Relaxed structures: WAsI

The amount of Nb in WAsI was varied, by putting it in place of one W atom (next to 1 As, 5 I and 2 W) in cells of 24 and 12 atoms. In each cell the atoms and the lattice relaxed.

WAsI (Pm), relaxed in rev-vdW-DF2 (VASP):
{"group": "Pm", "cell": {"a": 6.24, "b": 3.423, "c": 13.162, "beta": 91.31}, "sites": [["As", "1a", 0.3167, 0, 0.8409], ["As", "1a", 0.6784, 0, 0.0771], ["As", "1b", 0.3359, 0.5, 0.6247], ["As", "1b", 0.8056, 0.5, 0.9103], ["I", "1a", 0.1774, 0, 0.4096], ["I", "1a", 0.8365, 0, 0.6885], ["I", "1b", 0.1761, 0.5, 0.1512], ["I", "1b", 0.6747, 0.5, 0.3609], ["W", "1a", 0.0689, 0, 0.9941], ["W", "1a", 0.5633, 0, 0.524], ["W", "1b", 0.421, 0.5, 0.977], ["W", "1b", 0.9452, 0.5, 0.5322]]}

Nb substituting for W (next to 1 As, 5 I and 2 W) in WAsI (Pm), 12.5% Nb, relaxed in r2SCAN+D3(BJ) (VASP) (doubtful: a reported test of magnetic order or of stability may not show what is said of it):
24
Lattice="0 -6.9577 0 6.2624 -3.4789 0.0192 0.0365 3.4789 13.2198" pbc="T T T"
As 4.257 -6.888 0.935
As 4.257 -3.548 0.935
I 1.037 -5.218 1.847
I 1.341 -1.739 2.083
I 4.304 -5.218 4.755
I 4.173 -1.739 4.996
I 1.109 -3.541 5.419
I 1.109 0.063 5.419
W 3.475 -6.78 6.949
W 3.475 -3.657 6.949
Nb 5.912 -5.218 7.061
W 5.888 -1.739 7.107
As 2.163 -1.739 8.138
As 1.99 -5.218 8.293
I 5.147 -6.962 9.064
I 5.147 -3.475 9.064
As 2.03 -3.518 11.134
As 2.03 0.039 11.134
As 5.299 -5.218 12.249
As 5.074 -1.739 12.155
W 2.633 -1.739 12.813
W 2.777 1.739 12.864
W 0.52 -3.671 13.169
W 0.52 0.192 13.169

Nb substituting for W (next to 1 As, 5 I and 2 W) in WAsI (Pm), 12.5% Nb, relaxed in rev-vdW-DF2 (VASP):
24
Lattice="0 -6.8949 0 6.2651 -3.4474 -0.033 -0.0735 3.4474 13.2035" pbc="T T T"
As 4.24 -6.888 0.966
As 4.24 -3.455 0.966
I 1.083 -5.171 1.964
I 1.115 -1.724 1.993
I 4.202 -5.171 4.745
I 4.192 -1.724 4.777
I 1.088 -3.467 5.39
I 1.088 0.019 5.39
W 3.469 -6.912 6.904
W 3.469 -3.431 6.904
Nb 5.858 -5.171 7.009
W 5.867 -1.724 6.999
As 2.036 -5.171 8.223
As 2.069 -1.724 8.247
I 5.15 -6.913 9.053
I 5.15 -3.429 9.053
As 1.941 -3.45 11.096
As 1.941 0.003 11.096
As 5.022 -5.171 12.022
As 5.003 -1.724 12.045
W 2.57 -1.724 12.868
W 2.583 1.724 12.873
W 0.382 -3.464 13.131
W 0.382 0.016 13.131

Nb substituting for W (next to 1 As, 5 I and 2 W) in WAsI (Pm), 25% Nb, relaxed in r2SCAN+D3(BJ) (VASP):
12
Lattice="0 -3.4756 0 -6.2772 0 -0.0589 -0.1155 0 -13.3369" pbc="T T T"
As -2.148 0 -12.422
I -5.266 -1.738 -11.417
I -2.096 -1.738 -8.481
I -5.203 0 -7.947
W -2.842 0 -6.369
Nb -0.446 -1.738 -6.224
As -4.239 -1.738 -5.091
I -1.194 0 -4.208
As -4.263 0 -2.126
As -1.146 -1.738 -1.038
W -3.604 -1.738 -0.394
W -5.784 0 -0.114

Nb substituting for W (next to 1 As, 5 I and 2 W) in WAsI (Pm), 25% Nb, relaxed in rev-vdW-DF2 (VASP):
12
Lattice="0 -3.4722 0 -6.2857 0 -0.0281 -0.051 0 -13.264" pbc="T T T"
As -2.096 0 -12.301
I -5.227 -1.736 -11.308
I -2.061 -1.736 -8.459
I -5.169 0 -7.879
W -2.799 0 -6.322
Nb -0.409 -1.736 -6.192
As -4.202 -1.736 -5.007
I -1.137 0 -4.151
As -4.266 0 -2.122
As -1.162 -1.736 -1.101
W -3.623 -1.736 -0.356
W -5.815 0 -0.088
